Relaxed structures from a DFT study of Al on C's site in Si2CN4 (Aea2)

They can include metastable forms and reference structures, such as a clean host or a free molecule. Learned potentials proposed many of the starting structures, and made any amorphous part.

A periodic cell (1 Al, 11 C, 48 N and 24 Si atoms, charge +2, net moment 1 μB), relaxed in HSE06:
84
Lattice="10.9346 0 0 5.4673 -6.963 -7.2743 5.4673 6.963 -7.2743" pbc="T T T"
C 16.168 0.122 -14.347
N 13.622 -1.139 -12.334
C 13.564 0.029 -11.917
C 19.147 0.11 -11.888
N 18.991 1.298 -11.924
N 19.307 -1.077 -11.807
N 13.498 1.175 -11.653
Si 7.634 -4.172 -9.781
Si 13.108 -4.096 -9.686
Si 10.338 -2.793 -9.689
Si 15.876 -2.834 -9.68
Si 11.454 2.825 -9.654
Si 16.869 2.821 -9.712
Si 8.685 4.128 -9.685
Si 14.188 4.218 -9.687
C 16.419 -0.024 -9.477
N 16.458 1.179 -9.493
N 16.378 -1.231 -9.426
N 10.616 -1.148 -9.408
C 10.842 0.031 -9.397
N 11.064 1.212 -9.338
N 17.038 -3.979 -8.969
N 14.335 -3.106 -8.959
N 7.487 3.103 -8.972
N 10.228 3.855 -8.962
N 15.723 3.885 -8.953
N 11.591 -3.726 -8.947
N 8.833 -3.273 -8.942
N 12.979 3.226 -8.946
Si 5.99 -4.444 -7.284
Si 11.454 -4.048 -7.274
Si 8.638 -2.902 -7.269
Si 14.229 -2.763 -7.274
Si 7.586 2.715 -7.296
Si 13.182 2.931 -7.265
Si 10.349 4.252 -7.307
Si 15.949 4.376 -7.295
N 6.411 -6.71 -7.147
N 5.949 5.909 -7.11
Al 7.849 5.85 -7.054
N 10.121 5.986 -7.072
N 11.161 -5.754 -7.03
N 8.18 -1.281 -7.017
N 14.061 -1.078 -7.007
C 8.089 -0.085 -7.015
C 13.784 0.101 -6.999
N 7.996 1.121 -6.962
N 13.516 1.28 -6.948
N 8.753 3.878 -6.608
N 14.381 3.999 -6.557
N 7.49 -3.994 -6.507
N 12.935 -3.636 -6.52
N 15.692 -3.425 -6.523
N 10.173 -3.185 -6.522
N 6.116 3.225 -6.536
N 11.624 3.399 -6.545
Si 13.103 -4.046 -4.853
Si 4.942 -2.852 -4.876
Si 10.363 -2.747 -4.859
Si 5.926 2.825 -4.863
Si 11.426 2.916 -4.898
Si 8.657 4.142 -4.855
Si 14.184 4.268 -4.86
Si 7.645 -4.134 -4.788
N 5.384 -1.217 -4.784
N 10.717 -1.101 -4.673
C 5.487 -0.019 -4.732
C 10.88 0.088 -4.729
N 11.044 1.28 -4.747
N 5.595 1.177 -4.64
N 6.124 -3.813 -4.067
N 11.584 -3.716 -4.102
N 3.39 -3.06 -4.097
N 8.853 -3.13 -4.097
N 7.451 3.216 -4.095
N 12.933 3.277 -4.139
N 4.732 3.811 -4.093
N 10.181 3.855 -4.119
N 2.591 1.095 -2.486
C 2.657 -0.048 -2.209
C 8.187 0.065 -2.171
N 8.333 -1.125 -2.142
N 8.037 1.255 -2.139
N 2.72 -1.225 -1.792

A periodic cell (1 Al, 11 C, 48 N and 24 Si atoms, charge +1, net moment 2 μB), relaxed in HSE06:
84
Lattice="10.9346 0 0 5.4673 -6.963 -7.2743 5.4673 6.963 -7.2743" pbc="T T T"
C 16.33 0.037 -14.288
Al 10.317 -0.291 -13.56
N 19.873 -0.928 -12.375
C 19.252 0.121 -12.048
N 13.729 -1.197 -11.837
C 13.632 0.001 -11.848
N 13.507 1.195 -11.807
N 18.799 1.179 -11.832
Si 13.112 -4.199 -9.682
Si 7.675 -4.079 -9.717
Si 15.846 -2.862 -9.678
Si 10.409 -2.801 -9.691
Si 11.399 2.85 -9.696
Si 16.935 2.751 -9.736
Si 14.18 4.112 -9.68
Si 8.673 4.188 -9.688
N 16.741 1.083 -9.608
N 10.772 -1.163 -9.498
C 16.453 -0.075 -9.505
C 10.888 0.032 -9.476
N 16.191 -1.237 -9.369
N 10.989 1.226 -9.435
N 12.91 3.205 -8.953
N 15.636 3.536 -8.963
N 11.607 -3.778 -8.936
N 17.084 -3.827 -8.938
N 14.341 -3.252 -8.936
N 8.887 -3.137 -8.942
N 7.476 3.19 -8.944
N 10.195 3.838 -8.945
Si 11.411 -4.122 -7.261
Si 8.697 -2.81 -7.261
Si 14.161 -2.825 -7.285
Si 7.705 2.77 -7.282
Si 13.075 2.794 -7.295
Si 15.909 3.874 -7.318
Si 10.361 4.184 -7.266
Si 5.963 -4.142 -7.246
N 5.689 5.405 -7.176
C 8.24 -0.017 -7.063
C 13.575 -0.028 -7.085
N 8.248 1.181 -7.113
N 13.397 1.156 -7.082
N 10.996 -5.734 -6.979
N 8.239 -1.213 -6.968
N 13.743 -1.214 -7.042
N 10.741 5.808 -6.982
N 5.322 -5.634 -6.742
N 7.502 -3.826 -6.529
N 12.952 -3.806 -6.523
N 10.225 -3.114 -6.515
N 15.68 -3.138 -6.523
N 6.158 2.92 -6.506
N 11.596 3.225 -6.523
N 14.364 3.68 -6.544
N 8.852 3.804 -6.51
Si 14.274 4.165 -4.918
Si 7.643 -4.145 -4.838
Si 13.059 -4.053 -4.846
Si 4.903 -2.821 -4.84
Si 10.345 -2.726 -4.841
Si 5.999 2.733 -4.804
Si 11.474 2.9 -4.844
Si 8.691 4.144 -4.831
N 5.255 -1.201 -4.57
N 10.697 -1.087 -4.591
C 10.984 0.079 -4.59
C 5.418 -0.019 -4.507
N 11.285 1.243 -4.542
N 5.572 1.164 -4.383
N 6.118 -3.786 -4.099
N 11.572 -3.709 -4.103
N 3.392 -3.206 -4.086
N 8.833 -3.123 -4.101
N 7.508 3.132 -4.083
N 12.958 3.452 -4.087
N 4.803 3.8 -4.111
N 10.213 3.794 -4.09
N 2.642 1.254 -2.359
C 2.725 0.056 -2.31
N 2.823 -1.139 -2.243
N 7.949 1.113 -2.154
C 8.245 -0.046 -2.111
N 8.56 -1.205 -1.986

A periodic cell (1 Al, 11 C, 48 N and 24 Si atoms, net moment 1 μB), relaxed in HSE06:
84
Lattice="10.9346 0 0 5.4673 -6.963 -7.2743 5.4673 6.963 -7.2743" pbc="T T T"
C 16.367 0.012 -14.312
Al 10.359 -0.263 -13.555
N 19.868 -0.931 -12.322
C 19.246 0.111 -12.019
C 13.681 0.003 -11.858
N 13.925 -1.169 -11.839
N 13.429 1.178 -11.815
N 18.79 1.174 -11.814
Si 13.15 -4.16 -9.698
Si 7.685 -4.101 -9.719
Si 15.881 -2.858 -9.697
Si 10.422 -2.824 -9.7
Si 11.435 2.843 -9.701
Si 16.923 2.791 -9.715
Si 14.205 4.125 -9.683
Si 8.688 4.16 -9.683
N 16.63 1.132 -9.57
N 10.762 -1.176 -9.499
N 16.291 -1.237 -9.458
C 16.451 -0.05 -9.529
C 10.91 0.016 -9.498
N 11.041 1.208 -9.475
N 12.948 3.193 -8.958
N 15.682 3.659 -8.953
N 10.217 3.81 -8.95
N 11.641 -3.774 -8.938
N 17.098 -3.827 -8.937
N 8.907 -3.172 -8.942
N 14.368 -3.198 -8.94
N 7.495 3.157 -8.947
Si 11.449 -4.138 -7.269
Si 8.708 -2.844 -7.265
Si 14.178 -2.798 -7.28
Si 7.701 2.738 -7.278
Si 13.139 2.823 -7.291
Si 15.996 4.026 -7.279
Si 10.38 4.154 -7.274
Si 5.934 -4.144 -7.242
N 13.679 -1.202 -7.067
C 8.281 -0.042 -7.077
C 13.593 -0.005 -7.088
N 8.296 1.155 -7.136
N 13.487 1.187 -7.065
N 11.062 -5.762 -7.011
N 8.28 -1.239 -6.976
N 5.79 5.451 -6.971
N 10.749 5.786 -7.006
N 5.168 -5.574 -6.793
N 14.396 3.735 -6.553
N 7.497 -3.841 -6.534
N 12.978 -3.803 -6.52
N 10.238 -3.16 -6.519
N 15.713 -3.037 -6.527
N 6.149 2.835 -6.54
N 11.63 3.213 -6.533
N 8.873 3.774 -6.518
Si 11.51 2.874 -4.856
Si 14.3 4.181 -4.923
Si 7.639 -4.152 -4.845
Si 13.08 -4.073 -4.842
Si 4.908 -2.79 -4.833
Si 10.359 -2.756 -4.847
Si 6.026 2.74 -4.837
Si 8.732 4.148 -4.848
N 10.686 -1.107 -4.618
C 11.003 0.051 -4.62
N 11.332 1.208 -4.583
N 5.19 -1.174 -4.48
C 5.448 -0.007 -4.448
N 5.7 1.159 -4.341
N 6.128 -3.757 -4.1
N 11.593 -3.714 -4.101
N 3.406 -3.215 -4.084
N 8.856 -3.162 -4.104
N 7.518 3.191 -4.092
N 12.985 3.426 -4.093
N 10.24 3.745 -4.098
N 4.81 3.76 -4.104
N 2.638 1.225 -2.357
C 2.729 0.027 -2.301
N 2.836 -1.166 -2.23
C 8.239 -0.013 -2.175
N 8.039 1.169 -2.192
N 8.438 -1.195 -2.097

A periodic cell (1 Al, 11 C, 48 N and 24 Si atoms, charge -1), relaxed in HSE06:
84
Lattice="10.9346 0 0 5.4673 -6.963 -7.2743 5.4673 6.963 -7.2743" pbc="T T T"
Al 10.925 -0.005 -14.265
C 16.4 -0.001 -14.339
N 19.394 -1.206 -11.943
C 13.674 0.041 -11.906
C 19.134 -0.035 -11.908
N 13.432 1.217 -11.928
N 13.919 -1.13 -11.839
N 18.871 1.133 -11.831
Si 7.646 -4.12 -9.679
Si 13.159 -4.143 -9.702
Si 10.422 -2.842 -9.727
Si 15.855 -2.801 -9.709
Si 11.447 2.841 -9.727
Si 16.947 2.8 -9.709
Si 8.71 4.145 -9.7
Si 14.222 4.123 -9.677
C 10.936 -0.001 -9.55
N 10.75 -1.187 -9.533
N 16.105 -1.156 -9.48
C 16.404 -0.001 -9.498
N 11.121 1.185 -9.528
N 16.704 1.154 -9.47
N 8.92 -3.206 -8.955
N 12.946 3.21 -8.956
N 11.649 -3.772 -8.944
N 17.11 -3.658 -8.936
N 14.365 -3.192 -8.937
N 7.502 3.195 -8.939
N 15.69 3.651 -8.936
N 10.22 3.77 -8.945
Si 11.484 -4.144 -7.273
Si 8.743 -2.819 -7.285
Si 14.167 -2.759 -7.276
Si 7.702 2.759 -7.279
Si 13.125 2.819 -7.288
Si 10.383 4.142 -7.274
Si 5.893 -3.974 -7.235
N 13.474 -1.213 -7.155
N 8.392 1.21 -7.167
Si 15.975 3.967 -7.237
C 8.381 0.012 -7.128
C 13.485 -0.014 -7.128
N 13.463 1.181 -7.06
N 11.092 -5.776 -7.038
N 8.402 -1.183 -7.046
N 10.773 5.774 -7.047
N 5.139 -5.347 -6.831
N 5.801 5.341 -6.845
N 13.006 -3.814 -6.524
N 7.484 -3.701 -6.534
N 10.253 -3.192 -6.522
N 15.724 -2.765 -6.542
N 6.147 2.763 -6.54
N 11.616 3.193 -6.521
N 14.385 3.697 -6.532
N 8.863 3.81 -6.522
Si 13.134 -4.184 -4.855
Si 7.631 -4.094 -4.878
Si 14.241 4.099 -4.878
Si 8.733 4.187 -4.854
Si 10.398 -2.823 -4.847
Si 4.889 -2.734 -4.834
Si 6.045 2.73 -4.832
Si 11.471 2.827 -4.845
N 10.771 -1.186 -4.604
C 10.938 0.002 -4.625
N 11.105 1.189 -4.595
N 5.137 -1.15 -4.3
C 5.468 -0.002 -4.346
N 5.8 1.146 -4.294
N 11.622 -3.786 -4.109
N 6.138 -3.702 -4.112
N 3.405 -3.224 -4.094
N 8.88 -3.17 -4.095
N 7.528 3.225 -4.095
N 12.987 3.184 -4.095
N 4.797 3.699 -4.111
N 10.246 3.789 -4.109
N 2.882 -1.174 -2.219
C 2.672 0.005 -2.193
C 8.267 -0.003 -2.188
N 8.056 1.175 -2.225
N 8.498 -1.181 -2.096
N 2.444 1.184 -2.114

A periodic cell (1 Al, 11 C, 48 N and 24 Si atoms, charge +1), relaxed in HSE06:
84
Lattice="10.9346 0 0 5.4673 -6.963 -7.2743 5.4673 6.963 -7.2743" pbc="T T T"
C 16.398 0.025 -14.312
N 13.663 -1.025 -12.54
N 19.317 -1.1 -11.963
C 13.625 0.114 -12.029
C 19.174 0.092 -11.925
N 19.031 1.285 -11.836
N 13.544 1.238 -11.685
Si 7.622 -4.116 -9.762
Si 13.115 -4.098 -9.717
Si 10.358 -2.818 -9.707
Si 15.864 -2.834 -9.685
Si 11.395 2.828 -9.683
Si 16.874 2.805 -9.725
Si 14.137 4.182 -9.677
Si 8.65 4.21 -9.631
N 10.678 -1.169 -9.486
C 10.833 0.021 -9.465
C 16.418 -0.029 -9.465
N 16.545 1.163 -9.489
N 16.294 -1.222 -9.398
N 10.982 1.212 -9.398
N 17.049 -3.893 -8.957
N 14.343 -3.167 -8.951
N 7.452 3.175 -8.959
N 12.92 3.18 -8.954
N 15.642 3.741 -8.964
N 10.195 3.861 -8.967
N 11.604 -3.751 -8.95
N 8.854 -3.238 -8.943
Si 6.038 -4.409 -7.267
Si 11.452 -4.105 -7.268
Si 14.237 -2.86 -7.264
Si 8.7 -2.849 -7.273
Si 7.636 2.761 -7.3
Si 13.075 2.774 -7.283
Si 15.809 4.072 -7.296
Si 10.376 4.175 -7.29
C 8.167 -0.037 -7.071
N 6.356 -6.073 -7.033
N 11.103 -5.753 -7.027
N 8.308 -1.222 -7.047
N 14.042 -1.191 -6.982
C 13.718 -0.034 -7.03
N 13.404 1.128 -7.034
N 8.039 1.157 -7.05
N 10.725 5.803 -6.997
Al 7.198 6.283 -7.039
N 5.675 5.455 -6.747
N 8.833 3.785 -6.578
N 7.503 -3.812 -6.495
N 12.948 -3.722 -6.509
N 15.694 -3.432 -6.507
N 10.219 -3.156 -6.52
N 6.111 3.094 -6.529
N 11.56 3.183 -6.543
N 14.295 3.756 -6.547
Si 4.913 -2.834 -4.88
Si 10.372 -2.748 -4.852
Si 11.384 2.893 -4.86
Si 8.664 4.224 -4.925
Si 14.158 4.211 -4.889
Si 7.635 -4.068 -4.809
Si 13.117 -4.064 -4.828
N 5.37 -1.197 -4.789
Si 5.949 2.821 -4.825
C 5.522 -0.011 -4.679
N 10.772 -1.115 -4.627
C 10.881 0.081 -4.61
N 5.691 1.172 -4.529
N 10.996 1.276 -4.539
N 6.11 -3.779 -4.076
N 11.58 -3.738 -4.105
N 8.845 -3.088 -4.094
N 3.362 -3.007 -4.063
N 7.449 3.332 -4.102
N 12.896 3.297 -4.123
N 4.697 3.755 -4.099
N 10.168 3.913 -4.13
N 2.628 1.156 -2.481
N 8.026 1.221 -2.293
C 8.184 0.035 -2.201
N 8.341 -1.151 -2.071
C 2.672 0.036 -2.124
N 2.677 -1.12 -1.63

A periodic cell (12 C, 48 N and 24 Si atoms), relaxed in DD-RSH-CAM:
84
Lattice="10.9346 0 0 5.4673 -6.963 -7.2743 5.4673 6.963 -7.2743" pbc="T T T"
C 10.935 0 -14.335
C 16.402 0 -14.335
N 13.853 -1.177 -11.889
N 19.32 -1.177 -11.889
C 13.668 0 -11.91
C 19.135 0.001 -11.91
N 13.483 1.178 -11.892
N 18.95 1.178 -11.892
Si 7.672 -4.146 -9.684
Si 13.139 -4.146 -9.684
Si 10.406 -2.817 -9.684
Si 15.874 -2.817 -9.684
Si 11.463 2.818 -9.683
Si 16.93 2.817 -9.683
Si 8.729 4.146 -9.684
Si 14.197 4.146 -9.684
N 10.749 -1.177 -9.467
N 16.217 -1.177 -9.467
C 10.935 0 -9.486
C 16.402 0 -9.486
N 11.119 1.178 -9.464
N 16.587 1.178 -9.464
N 11.636 -3.761 -8.925
N 17.104 -3.761 -8.924
N 8.903 -3.203 -8.926
N 14.37 -3.202 -8.926
N 7.499 3.202 -8.925
N 12.967 3.202 -8.926
N 10.232 3.761 -8.925
N 15.7 3.761 -8.925
Si 5.995 -4.146 -7.258
Si 11.462 -4.146 -7.258
Si 8.729 -2.817 -7.259
Si 14.196 -2.817 -7.259
Si 7.672 2.817 -7.259
Si 13.14 2.817 -7.259
Si 10.407 4.145 -7.258
Si 15.874 4.146 -7.259
C 8.201 0 -7.061
C 13.668 0 -7.061
N 5.652 -5.786 -7.039
N 11.119 -5.786 -7.04
N 8.386 -1.177 -7.039
N 13.853 -1.177 -7.039
N 8.016 1.178 -7.043
N 13.483 1.178 -7.043
N 10.749 5.785 -7.043
N 16.217 5.785 -7.043
N 7.499 -3.761 -6.501
N 12.966 -3.761 -6.501
N 10.232 -3.202 -6.501
N 15.699 -3.202 -6.501
N 6.169 3.202 -6.499
N 11.637 3.202 -6.499
N 8.903 3.76 -6.5
N 14.37 3.76 -6.5
Si 7.671 -4.146 -4.835
Si 13.139 -4.146 -4.834
Si 4.939 -2.817 -4.834
Si 10.406 -2.817 -4.834
Si 5.997 2.816 -4.833
Si 11.464 2.816 -4.832
Si 8.731 4.147 -4.834
Si 14.199 4.147 -4.833
N 5.282 -1.178 -4.618
N 10.749 -1.178 -4.618
C 5.467 0 -4.636
C 10.934 0 -4.636
N 5.652 1.177 -4.615
N 11.119 1.177 -4.615
N 6.168 -3.761 -4.075
N 11.635 -3.761 -4.076
N 3.435 -3.203 -4.076
N 8.902 -3.203 -4.076
N 7.501 3.203 -4.076
N 12.969 3.203 -4.077
N 4.767 3.76 -4.076
N 10.234 3.76 -4.076
N 2.919 -1.178 -2.19
N 8.386 -1.177 -2.19
C 2.734 0 -2.211
C 8.201 0 -2.211
N 2.548 1.177 -2.193
N 8.016 1.178 -2.193

A periodic cell (1 Al, 11 C, 48 N and 24 Si atoms, charge +3, net moment 2 μB), relaxed in DD-RSH-CAM:
84
Lattice="10.9346 0 0 5.4673 -6.963 -7.2743 5.4673 6.963 -7.2743" pbc="T T T"
C 16.169 0.09 -14.381
N 13.708 -1.11 -12.327
C 13.577 0.076 -12.012
N 19.301 -1.11 -11.896
C 19.128 0.069 -11.929
N 13.452 1.229 -11.871
N 18.946 1.249 -11.922
Si 7.651 -4.128 -9.75
Si 13.124 -4.12 -9.691
Si 10.389 -2.796 -9.721
Si 15.811 -2.755 -9.742
Si 11.44 2.822 -9.682
Si 16.871 2.824 -9.728
Si 8.662 4.116 -9.669
Si 14.18 4.21 -9.674
N 10.662 -1.155 -9.456
N 16.239 -1.17 -9.469
C 10.881 0.018 -9.478
C 16.365 0.018 -9.529
N 11.104 1.19 -9.458
N 16.489 1.196 -9.548
N 17.072 -3.718 -8.956
N 14.333 -3.118 -8.955
N 10.197 3.799 -8.954
N 11.619 -3.731 -8.944
N 8.896 -3.272 -8.947
N 7.452 3.13 -8.945
N 12.934 3.261 -8.944
N 15.681 3.779 -8.942
Si 11.48 -4.084 -7.285
Si 6.054 -3.622 -7.306
Si 8.781 -2.825 -7.3
Si 14.131 -2.704 -7.295
Si 7.596 2.676 -7.299
Si 13.121 2.913 -7.277
Si 15.925 4.079 -7.268
Si 10.355 4.21 -7.315
N 11.136 -5.79 -7.08
N 8.35 -1.216 -7.101
N 13.842 -1.073 -7.061
C 8.279 -0.03 -7.074
C 13.611 0.101 -7.053
Al 8.063 5.723 -7.054
N 10.132 5.949 -7.095
N 6.396 6.632 -7.133
N 8.213 1.16 -7.002
N 13.379 1.268 -7
N 5.896 5.502 -6.928
N 8.729 3.891 -6.607
N 7.497 -3.73 -6.502
N 12.961 -3.701 -6.522
N 10.229 -3.211 -6.506
N 15.657 -3.105 -6.489
N 6.095 2.955 -6.526
N 11.603 3.383 -6.523
N 14.369 3.864 -6.538
Si 11.433 2.888 -4.88
Si 14.187 4.227 -4.865
Si 13.101 -4.092 -4.849
Si 7.632 -4.046 -4.798
Si 4.889 -2.756 -4.775
Si 10.387 -2.748 -4.848
Si 5.945 2.783 -4.821
Si 8.655 4.161 -4.844
N 10.713 -1.1 -4.693
C 10.888 0.079 -4.711
N 11.063 1.262 -4.694
N 5.288 -1.159 -4.546
C 5.457 0.02 -4.505
N 5.626 1.191 -4.398
N 6.112 -3.751 -4.084
N 11.602 -3.703 -4.097
N 3.362 -3.103 -4.069
N 8.877 -3.132 -4.082
N 7.46 3.24 -4.09
N 12.935 3.26 -4.112
N 4.743 3.797 -4.112
N 10.175 3.837 -4.134
N 2.442 1.111 -2.34
N 8.402 -1.119 -2.157
C 2.598 -0.034 -2.157
C 8.23 0.058 -2.188
N 8.055 1.239 -2.168
N 2.753 -1.22 -1.805

A periodic cell (1 Al, 11 C, 48 N and 24 Si atoms, charge +1, net moment 2 μB), relaxed in DD-RSH-CAM:
84
Lattice="10.9346 0 0 5.4673 -6.963 -7.2743 5.4673 6.963 -7.2743" pbc="T T T"
C 16.353 0.024 -14.319
Al 10.283 -0.266 -13.576
N 19.856 -0.93 -12.386
C 19.253 0.125 -12.063
N 13.781 -1.181 -11.871
C 13.638 0.004 -11.881
N 13.467 1.185 -11.851
N 18.828 1.189 -11.87
Si 13.125 -4.187 -9.671
Si 7.666 -4.095 -9.694
Si 10.407 -2.81 -9.683
Si 15.847 -2.849 -9.673
Si 11.406 2.845 -9.69
Si 16.932 2.757 -9.721
Si 14.181 4.11 -9.669
Si 8.677 4.179 -9.672
N 16.739 1.09 -9.606
N 10.729 -1.16 -9.515
C 16.441 -0.059 -9.525
C 10.892 0.023 -9.5
N 11.038 1.205 -9.476
N 16.164 -1.213 -9.419
N 11.623 -3.762 -8.922
N 17.09 -3.78 -8.912
N 14.354 -3.251 -8.914
N 8.9 -3.18 -8.927
N 7.467 3.2 -8.927
N 12.905 3.22 -8.934
N 15.636 3.542 -8.944
N 10.187 3.801 -8.925
Si 11.424 -4.13 -7.254
Si 8.707 -2.82 -7.257
Si 14.165 -2.807 -7.27
Si 7.698 2.768 -7.27
Si 13.071 2.795 -7.282
Si 15.902 3.866 -7.299
Si 10.361 4.172 -7.256
Si 5.955 -4.105 -7.225
N 5.629 5.415 -7.171
N 13.758 -1.192 -7.072
C 8.252 -0.018 -7.085
C 13.568 -0.018 -7.106
N 8.203 1.17 -7.123
N 13.365 1.154 -7.104
N 11.071 -5.762 -7.015
N 8.309 -1.206 -7.011
N 10.717 5.808 -7.019
N 5.325 -5.62 -6.752
N 7.487 -3.784 -6.506
N 12.948 -3.772 -6.505
N 10.215 -3.166 -6.496
N 15.672 -3.118 -6.499
N 6.164 2.944 -6.488
N 11.604 3.24 -6.503
N 14.368 3.649 -6.521
N 8.861 3.78 -6.496
Si 14.268 4.136 -4.902
Si 7.637 -4.14 -4.829
Si 13.069 -4.039 -4.836
Si 4.901 -2.801 -4.822
Si 10.353 -2.747 -4.834
Si 6.011 2.74 -4.794
Si 11.465 2.881 -4.835
Si 8.701 4.146 -4.825
N 5.229 -1.18 -4.552
N 10.693 -1.101 -4.625
C 10.971 0.06 -4.622
N 11.258 1.22 -4.579
C 5.427 -0.011 -4.506
N 5.618 1.16 -4.402
N 6.122 -3.76 -4.084
N 11.587 -3.708 -4.084
N 3.398 -3.205 -4.067
N 8.851 -3.154 -4.082
N 7.504 3.166 -4.062
N 12.956 3.41 -4.073
N 4.794 3.779 -4.097
N 10.211 3.775 -4.074
C 2.707 0.039 -2.287
N 2.565 1.225 -2.317
N 2.855 -1.143 -2.234
N 7.964 1.119 -2.179
C 8.248 -0.037 -2.144
N 8.553 -1.193 -2.032

A periodic cell (1 Al, 11 C, 48 N and 24 Si atoms, net moment 1 μB), relaxed in DD-RSH-CAM:
84
Lattice="10.9346 0 0 5.4673 -6.963 -7.2743 5.4673 6.963 -7.2743" pbc="T T T"
C 16.383 0.007 -14.336
Al 10.318 -0.257 -13.596
N 19.841 -0.937 -12.343
C 19.25 0.114 -12.038
N 13.928 -1.159 -11.858
C 13.675 0.005 -11.89
N 13.421 1.171 -11.868
N 18.827 1.186 -11.849
Si 13.152 -4.166 -9.685
Si 7.682 -4.105 -9.699
Si 15.876 -2.851 -9.682
Si 10.425 -2.826 -9.694
Si 11.433 2.84 -9.694
Si 16.926 2.783 -9.702
Si 14.204 4.114 -9.675
Si 8.691 4.163 -9.669
N 16.682 1.116 -9.586
N 10.733 -1.169 -9.518
N 16.245 -1.221 -9.464
C 10.913 0.011 -9.519
C 16.453 -0.049 -9.537
N 11.077 1.191 -9.505
N 11.649 -3.759 -8.922
N 17.107 -3.789 -8.914
N 8.921 -3.197 -8.928
N 14.375 -3.22 -8.921
N 7.486 3.182 -8.93
N 12.931 3.212 -8.94
N 15.659 3.605 -8.938
N 10.205 3.779 -8.928
Si 11.458 -4.143 -7.259
Si 8.729 -2.834 -7.259
Si 14.178 -2.792 -7.272
Si 7.696 2.753 -7.267
Si 13.122 2.816 -7.282
Si 15.974 4.006 -7.273
Si 10.379 4.152 -7.261
Si 5.949 -4.097 -7.221
N 8.266 1.161 -7.151
N 13.711 -1.191 -7.087
C 8.302 -0.025 -7.102
C 13.573 -0.008 -7.109
N 13.414 1.168 -7.095
N 11.115 -5.78 -7.035
N 8.352 -1.214 -7.018
N 5.684 5.463 -7.047
N 10.731 5.794 -7.038
N 5.268 -5.558 -6.728
N 7.497 -3.781 -6.511
N 12.975 -3.776 -6.503
N 10.238 -3.191 -6.5
N 15.694 -3.054 -6.5
N 6.16 2.867 -6.52
N 11.631 3.229 -6.51
N 14.395 3.677 -6.528
N 8.881 3.764 -6.501
Si 14.295 4.156 -4.915
Si 7.645 -4.145 -4.838
Si 13.088 -4.064 -4.832
Si 4.91 -2.779 -4.815
Si 10.371 -2.769 -4.837
Si 6.033 2.748 -4.826
Si 11.497 2.868 -4.842
Si 8.731 4.151 -4.837
N 10.697 -1.115 -4.643
C 10.989 0.043 -4.638
N 11.29 1.201 -4.601
N 5.195 -1.158 -4.505
C 5.458 0.001 -4.47
N 5.715 1.157 -4.367
N 6.141 -3.739 -4.085
N 11.607 -3.714 -4.081
N 3.412 -3.212 -4.066
N 8.874 -3.185 -4.088
N 7.516 3.205 -4.071
N 12.98 3.403 -4.076
N 4.802 3.747 -4.091
N 10.232 3.742 -4.077
C 2.72 0.025 -2.281
N 2.574 1.211 -2.316
N 2.883 -1.154 -2.232
C 8.239 -0.02 -2.2
N 8.031 1.157 -2.196
N 8.448 -1.193 -2.147

A periodic cell (1 Al, 11 C, 48 N and 24 Si atoms, charge -1), relaxed in DD-RSH-CAM:
84
Lattice="10.9346 0 0 5.4673 -6.963 -7.2743 5.4673 6.963 -7.2743" pbc="T T T"
C 16.401 0 -14.358
Al 10.931 -0.002 -14.257
N 19.39 -1.201 -11.959
N 13.424 1.204 -11.953
N 13.919 -1.129 -11.876
C 13.67 0.037 -11.931
C 19.135 -0.036 -11.932
N 18.878 1.127 -11.873
Si 7.652 -4.112 -9.67
Si 13.165 -4.149 -9.688
Si 10.428 -2.838 -9.714
Si 15.859 -2.796 -9.698
Si 11.441 2.839 -9.715
Si 16.945 2.796 -9.698
Si 8.704 4.15 -9.689
Si 14.218 4.114 -9.669
C 10.935 0 -9.559
N 10.738 -1.177 -9.543
N 16.081 -1.142 -9.506
C 16.403 0 -9.52
N 16.723 1.143 -9.499
N 11.131 1.177 -9.541
N 11.662 -3.758 -8.928
N 17.13 -3.621 -8.922
N 8.938 -3.225 -8.935
N 14.379 -3.211 -8.922
N 7.49 3.213 -8.923
N 12.931 3.227 -8.936
N 15.673 3.619 -8.921
N 10.207 3.757 -8.929
Si 11.493 -4.147 -7.263
Si 8.768 -2.812 -7.274
Si 14.174 -2.766 -7.267
Si 7.694 2.765 -7.268
Si 13.102 2.812 -7.276
Si 10.375 4.146 -7.264
Si 5.928 -3.943 -7.225
N 13.532 -1.206 -7.165
N 8.337 1.205 -7.174
Si 15.942 3.94 -7.225
N 11.131 -5.788 -7.063
N 8.482 -1.167 -7.084
C 8.393 0.017 -7.147
C 13.476 -0.018 -7.146
N 13.386 1.166 -7.094
N 10.737 5.788 -7.067
N 5.255 -5.344 -6.834
N 5.684 5.341 -6.839
N 13.003 -3.797 -6.505
N 7.499 -3.649 -6.507
N 10.259 -3.215 -6.502
N 15.715 -2.799 -6.519
N 6.154 2.796 -6.519
N 11.611 3.216 -6.503
N 14.371 3.646 -6.507
N 8.866 3.795 -6.506
Si 7.635 -4.098 -4.867
Si 14.237 4.098 -4.868
Si 13.14 -4.181 -4.84
Si 10.403 -2.825 -4.834
Si 4.896 -2.738 -4.818
Si 6.039 2.738 -4.818
Si 11.466 2.829 -4.834
Si 8.728 4.18 -4.842
N 10.74 -1.174 -4.623
C 10.936 0.002 -4.641
N 11.132 1.179 -4.618
C 5.468 0 -4.372
N 5.149 -1.143 -4.333
N 5.787 1.144 -4.327
N 11.636 -3.767 -4.088
N 6.147 -3.696 -4.093
N 3.416 -3.231 -4.075
N 8.894 -3.2 -4.078
N 7.519 3.23 -4.074
N 12.974 3.205 -4.078
N 4.788 3.696 -4.092
N 10.232 3.77 -4.088
N 2.898 -1.16 -2.223
C 2.676 0.01 -2.211
C 8.261 -0.009 -2.209
N 2.436 1.18 -2.152
N 8.038 1.161 -2.226
N 8.501 -1.179 -2.143
